Relaxed structures: Na2CdSiSe4

In Na2CdSiSe4, one Si atom in 4 was replaced by V or Bi. All runs used one cell of 32 atoms, in which the atoms and the lattice relaxed.

Na2CdSiSe4 (I-4), relaxed in HSE06 (VASP):
{"group": "I-4", "cell": {"a": 6.594, "c": 10.384}, "sites": [["Cd", "2b", 0, 0, 0.5], ["Na", "2a", 0, 0, 0], ["Na", "2d", 0, 0.5, 0.75], ["Se", "8g", 0.1952, 0.7168, 0.3667], ["Si", "2c", 0, 0.5, 0.25]]}

V substituting for Si in Na2CdSiSe4 (I-4), 1 in 4, spin-polarized, relaxed in HSE06 (VASP):
{"group": "I-4", "cell": {"a": 9.288, "c": 21.144}, "sites": [["Cd", "8g", 0.2434, 0.7554, 0.8722], ["Na", "4e", 0, 0, 0.2536], ["Na", "4f", 0, 0.5, 0.5043], ["Na", "8g", 0.2476, 0.2497, 0.3764], ["Se", "8g", 0.005, 0.7085, 0.8065], ["Se", "8g", 0.0106, 0.2072, 0.0572], ["Se", "8g", 0.0129, 0.7051, 0.3084], ["Se", "8g", 0.0175, 0.2083, 0.5612], ["Si", "2a", 0, 0, 0], ["Si", "2c", 0, 0.5, 0.25], ["Si", "2d", 0, 0.5, 0.75], ["V", "2b", 0, 0, 0.5]]}

V substituting for Si in Na2CdSiSe4 (I-4), 1 in 4, spin-polarized, relaxed in PBEsol (VASP):
{"group": "I-4", "cell": {"a": 9.381, "c": 20.147}, "sites": [["Cd", "8g", 0.2424, 0.7562, 0.871], ["Na", "4e", 0, 0, 0.2536], ["Na", "4f", 0, 0.5, 0.5075], ["Na", "8g", 0.2452, 0.2484, 0.3793], ["Se", "8g", 0.0022, 0.7092, 0.808], ["Se", "8g", 0.0115, 0.2089, 0.0579], ["Se", "8g", 0.013, 0.7062, 0.3096], ["Se", "8g", 0.0207, 0.208, 0.5616], ["Si", "2a", 0, 0, 0], ["Si", "2c", 0, 0.5, 0.25], ["Si", "2d", 0, 0.5, 0.75], ["V", "2b", 0, 0, 0.5]]}

V substituting for Si in Na2CdSiSe4 (I-4), 1 in 4, spin-polarized, relaxed in r2SCAN (VASP):
{"group": "I-4", "cell": {"a": 9.334, "c": 20.673}, "sites": [["Cd", "8g", 0.2436, 0.7547, 0.8717], ["Na", "4e", 0, 0, 0.2543], ["Na", "4f", 0, 0.5, 0.5042], ["Na", "8g", 0.2481, 0.2505, 0.3773], ["Se", "8g", 0.0037, 0.7093, 0.8068], ["Se", "8g", 0.0109, 0.2079, 0.0576], ["Se", "8g", 0.011, 0.7055, 0.3091], ["Se", "8g", 0.0164, 0.2094, 0.5617], ["Si", "2a", 0, 0, 0], ["Si", "2c", 0, 0.5, 0.25], ["Si", "2d", 0, 0.5, 0.75], ["V", "2b", 0, 0, 0.5]]}

Bi substituting for Si in Na2CdSiSe4 (I-4), 1 in 4, spin-polarized, relaxed in HSE06 (VASP):
{"group": "I-4", "cell": {"a": 9.367, "c": 21.383}, "sites": [["Bi", "2b", 0, 0, 0.5], ["Cd", "8g", 0.2339, 0.7591, 0.8708], ["Na", "4e", 0, 0, 0.2651], ["Na", "4f", 0, 0.5, 0.5001], ["Na", "8g", 0.2377, 0.751, 0.1315], ["Se", "8g", 0.0048, 0.7128, 0.8016], ["Se", "8g", 0.0097, 0.2357, 0.572], ["Se", "8g", 0.0114, 0.2048, 0.0573], ["Se", "8g", 0.0195, 0.701, 0.3092], ["Si", "2a", 0, 0, 0], ["Si", "2c", 0, 0.5, 0.25], ["Si", "2d", 0, 0.5, 0.75]]}

Bi substituting for Si in Na2CdSiSe4 (I-4), 1 in 4, spin-polarized, relaxed in PBEsol (VASP):
{"group": "I-4", "cell": {"a": 9.498, "c": 20.185}, "sites": [["Bi", "2b", 0, 0, 0.5], ["Cd", "8g", 0.2336, 0.7594, 0.8715], ["Na", "4e", 0, 0, 0.2778], ["Na", "4f", 0, 0.5, 0.5044], ["Na", "8g", 0.2328, 0.7523, 0.1352], ["Se", "8g", 0.0068, 0.2321, 0.5777], ["Se", "8g", 0.0074, 0.7152, 0.801], ["Se", "8g", 0.0119, 0.2071, 0.0573], ["Se", "8g", 0.021, 0.7004, 0.3115], ["Si", "2a", 0, 0, 0], ["Si", "2c", 0, 0.5, 0.25], ["Si", "2d", 0, 0.5, 0.75]]}

Bi substituting for Si in Na2CdSiSe4 (I-4), 1 in 4, spin-polarized, relaxed in r2SCAN (VASP):
{"group": "I-4", "cell": {"a": 9.421, "c": 20.857}, "sites": [["Bi", "2b", 0, 0, 0.5], ["Cd", "8g", 0.2338, 0.7591, 0.8711], ["Na", "4e", 0, 0, 0.2678], ["Na", "4f", 0, 0.5, 0.0025], ["Na", "8g", 0.2385, 0.7516, 0.1325], ["Se", "8g", 0.0049, 0.7142, 0.8013], ["Se", "8g", 0.0086, 0.2377, 0.5728], ["Se", "8g", 0.0093, 0.205, 0.058], ["Se", "8g", 0.0187, 0.701, 0.3103], ["Si", "2a", 0, 0, 0], ["Si", "2c", 0, 0.5, 0.25], ["Si", "2d", 0, 0.5, 0.75]]}
